PdAgN2 (P63/mmc)

PdAgN2 was modelled from PdAgO2 (P63/mmc) by replacing O by N.

How was it computed?
We optimised the atoms and lattice with plane-wave r2SCAN in our DFT code, keeping the symmetry. For comparison we relaxed it with the hybrid HSE06 (our DFT code), PBEsol (our DFT code) and the machine-learned potential MACE-MPA-0.

Computing times, on virtual CPUs of a shared AMD EPYC server
Method | k-points | One run
r2SCAN (our DFT code) | 15×15×3 | 33 s on 1 CPU
r2SCAN (VASP) | 15×15×3 | not given
PBEsol (our DFT code) | 15×15×3 | 30 s on 1 CPU
r2SCAN+rVV10 (our DFT code) | 15×15×3 | 22 s on 1 CPU
MS1 (VASP) | 15×15×3 | not given
HSE06 (our DFT code) | 12×12×3 | 29 s on 6 CPUs
MACE-MPA-0 | n/a | under 1 s on 1 CPU
One run is the wall time to compute the 8-atom cell from scratch, at fixed geometry with those k-points, plus any analysis of its bands, orbitals and charges, which differs between methods.

HSE06 tends to make a metal's bands too wide and its moments too large, so a GGA is often nearer to measurement. The density of states is a broadened average over interpolated bands, and can be 20% or more from the value at the Fermi level itself.

What does the calculation predict?
Formation energy (eV/atom): r2SCAN gives 1.004, HSE06 gives 1.262, PBEsol gives 0.919, MACE-MPA-0 gives 1.002
Volume per atom (Å³): r2SCAN gives 12.57, HSE06 gives 12.43, PBEsol gives 12.31, MACE-MPA-0 gives 13.17
Bulk modulus (GPa): PBEsol gives 178, MACE-MPA-0 gives 134
Density of states at E_F (states/eV per atom): r2SCAN gives 0.83, HSE06 gives 0.67, PBEsol gives 0.81
Shear modulus (GPa): PBEsol gives 44, MACE-MPA-0 gives 42
Debye temperature from elasticity (K): PBEsol gives 338, MACE-MPA-0 gives 332
Highest phonon at Γ (cm⁻¹): HSE06 gives 696, PBEsol gives 682, MACE-MPA-0 gives 531

It has no band gap in r2SCAN. It has none in HSE06 either.

What is known of its stability?
At 0 K, PBEsol finds no imaginary vibration in a supercell of 400 atoms, though HSE06 finds it unstable against strain. In r2SCAN it is unstable against its elements.

Where are the atoms?
The crystal is hexagonal (P63/mmc). Its primitive cell in extended XYZ format, in Å:
8
Lattice="3.058 0 0 -1.529 2.6483 0 0 0 12.4168" pbc="T T T"
N 0 1.766 1.055
N 1.529 0.883 11.361
N 1.529 0.883 7.264
N 0 1.766 5.153
Pd 0 0 0
Pd 0 0 6.208
Ag 0 1.766 3.104
Ag 1.529 0.883 9.313